Relaxed structures: PdNi2

Films of PdNi2 with (101) faces were cut to different thicknesses. Each has the bulk's composition, and bare surfaces. Indices refer to the conventional cell of the ordered crystal (I4/mmm). On the cubic axes of the simpler crystal in which Ni and Pd aren't told apart, (101) is of the type {331}. The in-plane lattice was held at the bulk's, and all atoms relaxed.

The (101) surface of PdNi2 (I4/mmm), 5.2 Å film, spin-polarized, relaxed in PBE (VASP):
6
Lattice="2.6558 0 0 -1.3279 5.4712 0 0 0 17.253" pbc="T T F"
Ni 1.328 1.523 6.737
Pd 1.328 4.791 7.195
Ni 0 2.808 8.274
Ni 1.328 0.711 8.979
Pd 1.328 4.2 10.058
Ni 0 1.996 10.516

The (101) surface of PdNi2 (I4/mmm), 7.7 Å film, spin-polarized, relaxed in PBE (VASP):
9
Lattice="2.6558 0 0 -1.3279 5.4712 0 0 0 19.8334" pbc="T T F"
Ni 1.328 1.435 6.737
Pd 1.328 4.757 7.246
Ni 0 2.719 8.244
Ni 1.328 0.807 9.062
Pd 1.328 4.17 9.917
Ni 0 2.062 10.772
Ni 1.328 0.15 11.59
Pd 1.328 3.582 12.587
Ni 0 1.434 13.096

The (101) surface of PdNi2 (I4/mmm), 10.3 Å film, spin-polarized, relaxed in PBE (VASP):
12
Lattice="2.6558 0 0 -1.3279 5.4712 0 0 0 22.4138" pbc="T T F"
Ni 1.328 1.436 6.741
Pd 1.328 4.752 7.252
Ni 0 2.722 8.246
Ni 1.328 0.796 9.06
Pd 1.328 4.177 9.928
Ni 0 2.02 10.756
Ni 1.328 0.198 11.658
Pd 1.328 3.512 12.486
Ni 0 1.422 13.354
Ni 0 4.967 14.168
Pd 1.328 2.937 15.162
Ni 0 0.782 15.672

The (101) surface of PdNi2 (I4/mmm), 12.9 Å film, spin-polarized, relaxed in PBE (VASP):
15
Lattice="2.6558 0 0 -1.3279 5.4712 0 0 0 24.9942" pbc="T T F"
Ni 1.328 1.434 6.745
Pd 1.328 4.748 7.25
Ni 0 2.718 8.25
Ni 1.328 0.79 9.065
Pd 1.328 4.171 9.931
Ni 0 2.019 10.755
Ni 1.328 0.187 11.658
Pd 1.328 3.519 12.497
Ni 0 1.38 13.336
Ni 0 5.019 14.239
Pd 1.328 2.868 15.063
Ni 0 0.778 15.929
Ni 0 4.32 16.744
Pd 1.328 2.291 17.744
Ni 0 0.133 18.249
